Crystal record: LiTlRuH6 (P312)

LiTlRuH6 was derived from KInRuH6 (P312) by replacing K by Cs, then replacing Cs by Li, then replacing In by Tl.

How was it computed?
We optimised the atoms and lattice with plane-wave r2SCAN in our DFT code, keeping the symmetry. We then ran the hybrid HSE06 (VASP) on the result. For comparison we relaxed it with PBEsol (GPAW).

Computing times, on virtual CPUs of a shared AMD EPYC server
Method | k-points | One run
r2SCAN (our DFT code) | 7×7×6 | not given
r2SCAN (VASP) | 7×7×6 | not given
PBEsol (GPAW) | 7×7×6 | 72 s on 1 CPU
SCAN (GPAW) | 7×7×6 | 2.1 min on 2 CPUs
TASK (GPAW) | 7×7×6 | 2 min on 1 CPU
HSE06 (VASP) | 4×4×4 | not given
HSEsol+SOC (our DFT code) | 4×4×4 | not given
RPA@r2SCAN (VASP) | n/a | not given
PBEsol+DMFT (w2dynamics) | 10×10×8 | not given
One run is the wall time to compute the 9-atom cell from scratch, at fixed geometry with those k-points, plus any analysis of its bands, orbitals and charges, which differs between methods. The RPA's time for a cell covers about twenty starts of its program, on the primitive cell and several k-meshes, which count as one run. DMFT's k-points and times are for primitive cells, which can have fewer atoms, and one run covers its bands and all the iterations of its loop.

A machine-learned potential finds that this structure, once disturbed, distorts and gains at least 66 meV per atom. Spin-orbit coupling is left out of the properties listed below, though the crystal holds Tl.

What does the calculation predict?
Property | r2SCAN | HSE06 | PBEsol
Band gap (eV) | 1.39 | 1.87 | 0.98
Formation energy (eV/atom) | −0.007 | n/a | −0.025
Volume per atom (Å³) | 10.57 | n/a | 10.31
Bulk modulus (GPa) | n/a | n/a | 40

In r2SCAN the gap is indirect; the conduction edge is mainly Tl p and Ru d. Dynamical mean-field theory (PBEsol+DMFT in w2dynamics; U = 4.7 eV and J = 0.62 eV on Ru d) describes the paramagnet at 600 K. Such results depend on U and J, and a gap is typically 0.6 eV off. The paramagnet is an insulator, whose states are 29% Ru d just below the gap and 31% just above. It has a gap of about 1.1 eV and no large unscreened d moment.

What is known of its stability?
At 0 K, PBEsol finds no imaginary vibration at the zone centre, though the machine-learned potential PET-OMat-S finds it unstable, with imaginary vibration in a supercell of 72 atoms (down to 55i cm⁻¹). The RPA's numerical error is about 5 meV per atom in a crystal with a clear gap and 15 in one without, or at times three times that, so it doesn't resolve smaller differences. In RPA@r2SCAN (VASP), at the r2SCAN geometry, this crystal's formation energy from the elements is 0.097 eV/atom.

Where are the atoms?
The crystal is trigonal (P312). Its primitive cell in JSON:
{"lattice_angstrom": [[4.788, 0.0, 0.0], [-2.394, 4.1465, 0.0], [0.0, 0.0, 4.7937]], "species": ["H", "H", "H", "H", "H", "H", "Li", "Ru", "Tl"], "fractional": [[0.139, 0.3791, 0.2668], [0.6209, 0.7598, 0.2668], [0.2402, 0.861, 0.2668], [0.6209, 0.861, 0.7332], [0.2402, 0.3791, 0.7332], [0.139, 0.7598, 0.7332], [0.0, 0.0, 0.0], [0.3333, 0.6667, 0.5], [0.6667, 0.3333, 0.5]]}